Relaxed structures: TaNb4Ru5

Films of TaNb4Ru5 were cut with (110) or (101) faces. Each has the bulk's composition, and bare surfaces. Indices refer to the conventional cell of the ordered crystal (P4/m). The in-plane lattice was held at the bulk's, and all atoms relaxed.

TaNb4Ru5 (P4/m), relaxed in PBEsol:
{"group": "P4/m", "cell": {"a": 7.161, "c": 3.03}, "sites": [["Nb", "4j", 0.1839, 0.4214, 0], ["Ru", "1d", 0.5, 0.5, 0.5], ["Ru", "4k", 0.1285, 0.725, 0.5], ["Ta", "1a", 0, 0, 0]]}

The (110) surface of TaNb4Ru5 (P4/m), 10.1 Å film, relaxed in r2SCAN:
20
Lattice="3.0512 0 0 0 10.1901 0 0 0 22.1484" pbc="T T F"
Ru 1.526 6.479 6.743
Nb 0 1.179 6.813
Nb 0 8.373 7.453
Ru 1.526 3.005 7.745
Ta 0 5.141 8.289
Ru 1.526 0.04 8.664
Ru 1.526 7.247 9.511
Nb 0 2.123 9.804
Ru 1.526 4.376 10.374
Nb 0 9.164 10.635
Nb 0 6.122 11.513
Ru 1.526 0.719 11.774
Nb 0 2.972 12.344
Ru 1.526 8.038 12.638
Ru 1.526 5.055 13.484
Ta 0 10.145 13.86
Ru 1.526 2.09 14.404
Nb 0 6.912 14.695
Nb 0 3.916 15.335
Ru 1.526 8.806 15.405

The (110) surface of TaNb4Ru5 (P4/m), 10.1 Å film, relaxed in PBEsol:
20
Lattice="3.0301 0 0 0 10.1266 0 0 0 22.1484" pbc="T T F"
Nb 0 1.159 6.836
Ru 1.515 6.437 6.765
Nb 0 8.32 7.482
Ru 1.515 2.99 7.754
Ta 0 5.103 8.303
Ru 1.515 0.035 8.672
Ru 1.515 7.188 9.511
Nb 0 2.1 9.8
Ru 1.515 4.333 10.375
Nb 0 9.104 10.634
Nb 0 6.086 11.515
Ru 1.515 0.73 11.774
Nb 0 2.964 12.348
Ru 1.515 8.002 12.637
Ru 1.515 5.028 13.476
Ta 0 10.087 13.846
Ru 1.515 2.074 14.394
Nb 0 6.87 14.666
Nb 0 3.904 15.312
Ru 1.515 8.753 15.383

The (101) surface of TaNb4Ru5 (P4/m), 11.2 Å film, relaxed in r2SCAN:
40
Lattice="7.2055 0 0 0 7.8249 0 0 0 23.7241" pbc="T T F"
Nb 5.878 4.141 6.631
Ru 2.279 0.1 6.789
Ru 6.499 1.607 7.305
Nb 2.933 5.517 7.329
Ta 0.061 6.893 7.524
Ru 3.78 3.044 7.776
Nb 4.389 0.252 8.114
Ru 0.761 4.302 8.217
Nb 1.542 1.713 8.589
Ru 5.311 5.521 8.663
Nb 5.812 2.84 9.323
Ru 1.958 6.904 9.399
Ru 6.516 0.258 9.911
Nb 3.01 4.311 10.036
Ru 3.645 1.531 10.437
Ta 0.016 5.514 10.445
Ru 0.789 2.867 10.995
Nb 4.264 6.647 10.99
Ru 5.279 4.057 11.548
Nb 1.486 0.412 11.578
Nb 5.719 1.47 12.146
Ru 1.926 5.65 12.176
Nb 2.942 3.06 12.734
Ru 6.417 6.84 12.729
Ru 3.56 0.352 13.287
Ta 7.189 4.193 13.279
Nb 4.195 5.396 13.689
Ru 0.69 1.624 13.813
Ru 5.248 2.803 14.326
Nb 1.394 6.867 14.401
Nb 5.663 0.17 15.135
Ru 1.894 4.186 15.061
Ru 6.444 5.406 15.507
Nb 2.816 1.63 15.61
Ru 3.425 6.663 15.948
Ta 7.145 2.814 16.2
Ru 0.707 0.276 16.419
Nb 4.272 4.19 16.395
Ru 4.927 1.783 16.935
Nb 1.328 5.567 17.093

The (101) surface of TaNb4Ru5 (P4/m), 11.2 Å film, relaxed in PBEsol:
40
Lattice="7.1606 0 0 0 7.7753 0 0 0 23.7241" pbc="T T F"
Nb 5.789 4.099 6.696
Ru 2.23 0.076 6.823
Ru 6.436 1.563 7.316
Nb 2.904 5.451 7.335
Ta 0.032 6.816 7.548
Ru 3.691 2.955 7.791
Nb 4.337 0.239 8.142
Ru 0.735 4.258 8.234
Nb 1.494 1.684 8.618
Ru 5.223 5.48 8.702
Nb 5.745 2.813 9.332
Ru 1.95 6.842 9.408
Ru 6.466 0.24 9.918
Nb 2.968 4.261 10.025
Ru 3.6 1.497 10.441
Ta 0.009 5.466 10.457
Ru 0.771 2.822 10.987
Nb 4.237 6.6 11.032
Ru 5.238 4.036 11.55
Nb 1.472 0.391 11.589
Nb 5.688 1.479 12.135
Ru 1.922 5.61 12.174
Nb 2.923 3.046 12.692
Ru 6.39 6.824 12.737
Ru 3.561 0.374 13.283
Ta 7.151 4.18 13.267
Nb 4.193 5.385 13.699
Ru 0.694 1.63 13.806
Ru 5.21 2.804 14.316
Nb 1.415 6.833 14.393
Ru 1.937 4.166 15.022
Nb 5.667 0.187 15.106
Ru 6.426 5.387 15.491
Nb 2.824 1.632 15.582
Ru 3.469 6.691 15.933
Ta 7.128 2.83 16.176
Ru 0.724 0.307 16.408
Nb 4.257 4.195 16.389
Ru 4.93 1.794 16.901
Nb 1.371 5.547 17.028
